Relaxed structures: SiGe

In SiGe, one Si atom in 27 was replaced by Mn or In. All runs used one cell of 54 atoms, in which the atoms and the lattice relaxed.

Mn substituting for Si in SiGe (F-43m), 1 in 27, spin-polarized, relaxed in PBE (GPAW):
{"group": "F-43m", "cell": {"a": 16.844}, "sites": [["Ge", "4d", 0.25, 0.25, 0.75], ["Ge", "16e", 0.0833, 0.0833, 0.4167], ["Ge", "16e", 0.0836, 0.0836, 0.0836], ["Ge", "24g", 0.0834, 0.25, 0.25], ["Ge", "48h", 0.0833, 0.0833, 0.7501], ["Mn", "4a", 0, 0, 0], ["Si", "16e", 0.1666, 0.1666, 0.3334], ["Si", "16e", 0.1667, 0.1667, 0.6667], ["Si", "24f", 0, 0, 0.3332], ["Si", "48h", 0, 0.1666, 0.1666]]}

In substituting for Si in SiGe (F-43m), 1 in 27, spin-polarized, relaxed in PBE (GPAW):
{"group": "F-43m", "cell": {"a": 16.894}, "sites": [["Ge", "4d", 0.25, 0.25, 0.75], ["Ge", "16e", 0.0833, 0.0833, 0.4167], ["Ge", "16e", 0.0879, 0.0879, 0.0879], ["Ge", "24g", 0.083, 0.25, 0.25], ["Ge", "48h", 0.0832, 0.0832, 0.7503], ["In", "4a", 0, 0, 0], ["Si", "16e", 0.1666, 0.1666, 0.6666], ["Si", "16e", 0.1667, 0.1667, 0.3333], ["Si", "24f", 0, 0, 0.3333], ["Si", "48h", 0.0006, 0.1674, 0.1674]]}
